Relaxed structures: Sc3Al2N5

Films of Sc3Al2N5 with (001) faces were cut to different thicknesses. Each has the bulk's composition, and bare surfaces. Indices refer to the conventional cell of the ordered crystal (Immm). On the cubic axes of the simpler crystal in which Sc and Al aren't told apart, (001) is of the type {110}. The in-plane lattice was held at the bulk's, and all atoms relaxed.

The (001) surface of Sc3Al2N5 (Immm), 7.6 Å film, relaxed in PBEsol (Quantum ESPRESSO):
10
Lattice="4.3775 0 0 0 3.0424 0 0 0 19.085" pbc="T T F"
Sc 2.189 1.521 6.584
N 0 1.521 6.68
Al 0 0 7.951
N 2.189 0 7.974
N 0 1.521 9.543
Sc 2.189 1.521 9.543
Al 0 0 11.134
N 2.189 0 11.111
N 0 1.521 12.405
Sc 2.189 1.521 12.501

The (001) surface of Sc3Al2N5 (Immm), 15.2 Å film, relaxed in PBEsol (Quantum ESPRESSO):
20
Lattice="4.3775 0 0 0 3.0424 0 0 0 26.6956" pbc="T T F"
Sc 2.189 1.521 6.598
N 0 1.521 6.695
Al 0 0 7.927
N 2.189 0 7.966
N 0 1.521 9.599
Sc 2.189 1.521 9.582
Al 0 0 11.02
N 2.189 0 11.059
N 0 1.521 12.491
Sc 2.189 1.521 12.604
Sc 0 0 14.091
N 2.189 0 14.205
N 0 1.521 15.637
Al 2.189 1.521 15.676
Sc 0 0 17.113
N 2.189 0 17.096
N 0 1.521 18.729
Al 2.189 1.521 18.768
N 2.189 0 20.001
Sc 0 0 20.098

The (001) surface of Sc3Al2N5 (Immm), 22.8 Å film, relaxed in PBEsol (Quantum ESPRESSO):
30
Lattice="4.3775 0 0 0 3.0424 0 0 0 34.3061" pbc="T T F"
Sc 2.189 1.521 6.6
N 0 1.521 6.697
Al 0 0 7.932
N 2.189 0 7.97
N 0 1.521 9.599
Sc 2.189 1.521 9.583
Al 0 0 11.028
N 2.189 0 11.066
N 0 1.521 12.488
Sc 2.189 1.521 12.604
Sc 0 0 14.111
N 2.189 0 14.228
N 0 1.521 15.628
Al 2.189 1.521 15.656
Sc 0 0 17.153
N 2.189 0 17.153
Al 2.189 1.521 18.65
N 0 1.521 18.679
N 2.189 0 20.079
Sc 0 0 20.195
Sc 2.189 1.521 21.702
N 0 1.521 21.818
N 2.189 0 23.241
Al 0 0 23.279
N 0 1.521 24.707
Sc 2.189 1.521 24.723
N 2.189 0 26.336
Al 0 0 26.375
N 0 1.521 27.609
Sc 2.189 1.521 27.706
